CsLi2As (R-3m)

The starting structure is a calculated one from the Alexandria database (agm001958323).

VASP relaxed the cell in r2SCAN, with PBE PAW potentials (Li_sv, As, Cs_sv), a 520 eV cutoff, Gaussian smearing of 0.02 eV. That geometry also served for the hybrid HSE06 (VASP).

Computing times, on virtual CPUs of a shared Intel Xeon server
Method | k-points | One run
r2SCAN (VASP) | 7×7×7 | not given
MS2 (GPAW) | 7×7×7 | 2.1 min on 2 CPUs
HSE06 (VASP) | 4×4×4 | not given
One run is the wall time to compute the 4-atom cell from scratch, at fixed geometry with those k-points, plus any analysis of its bands, orbitals and charges, which differs between methods.

A mobility here is the drift mobility that phonons alone allow, with no impurities, defects or alloy disorder; a Hall mobility can be 0.6 to 2 times that. It is from the Boltzmann equation at the r2SCAN geometry, with bands fitted to a separate HSE06 run and spin–orbit coupling added. The phonons and couplings are PBEsol's, as the program for them takes no meta-GGA. The phonons are adjusted to match the speeds of sound and zone-centre vibrations of r2SCAN (VASP), and PBEsol's permittivity is lowered by a rule tuned to measured ones. In tests with r2SCAN the mobility was 0.7 to 1.2 times the highest measured one for the purest crystals (Si, Ge, GaAs and InP). Across 33 crystals this ratio was typically 1.3, as it was with PBEsol, and between 0.8 and 5 in four cases out of five. A change of under about 10% can be numerical.

Trigonal, R-3m (No. 166, hexagonal axes), with a = 4.477 Å, c = 18.842 Å
Li 6c (0, 0, 0.1790)
As 3b (0, 0, 1/2)
Cs 3a (0, 0, 0)

Method | Band gap (eV) | Formation energy (eV/atom) | Volume per atom (Å³) | Electron mobility at 300 K (mean over directions), in cm²/(V s)
r2SCAN | 0.86 | −0.727 | 27.25 | 102
HSE06 | 1.11 | n/a | n/a | n/a

In r2SCAN the gap is direct; the valence edge is mainly As p; the conduction edge is mainly Cs s and As s. vdW-DF2 typically makes a semiconductor's gap 1.0 eV too narrow. VdW-DF2 in the program VASP disagrees on the band gap, giving 0.17 eV. LDA in the program GPAW disagrees on the band gap, giving 0.39 eV.

At 0 K, r2SCAN finds no imaginary vibration at the zone centre.